Relaxed structures: Hf2VS3Te3

Sheets with different numbers of (001) layers were taken from layered Hf2VS3Te3, stacked as in the bulk. Indices refer to the conventional cell of the ordered crystal (Cm). On the hexagonal axes of the simpler crystal in which V and Hf aren't told apart, (001) is of the type {0001}. Each sheet stands free in vacuum, and its atoms and in-plane lattice relaxed.

A sheet of Hf2VS3Te3 (Cm), 1 layer, relaxed in rev-vdW-DF2 (VASP) (doubtful):
9
Lattice="9.6018 -0.0033 0 -0.685 3.565 0 0 0 16.3274" pbc="T T F"
Te 6.217 1.195 6.517
Te 2.752 2.377 6.54
Te 8.855 3.55 6.559
V 8.193 1.574 8.361
Hf 1.982 0.381 8.521
Hf 4.883 2.787 8.517
S 7.025 3.198 9.649
S 4.117 0.791 9.842
S 0.561 1.956 9.788

A sheet of Hf2VS3Te3 (Cm), 2 layers, relaxed in rev-vdW-DF2 (VASP) (doubtful):
18
Lattice="9.5964 -0.0016 0 -0.684 3.5597 0 0 0 22.6615" pbc="T T F"
Te 6.229 1.197 6.499
Te 2.746 2.373 6.523
Te 8.843 3.545 6.556
V 8.197 1.575 8.369
Hf 1.976 0.38 8.5
Hf 4.89 2.785 8.487
S 7.014 3.193 9.668
S 4.119 0.792 9.815
S 0.562 1.954 9.795
Te 6.23 1.197 12.852
Te 2.746 2.373 12.89
Te 8.86 3.548 12.898
V 8.203 1.576 14.699
Hf 1.987 0.382 14.872
Hf 4.884 2.784 14.853
S 7.023 3.195 15.992
S 0.56 1.953 16.14
S 4.125 0.793 16.189
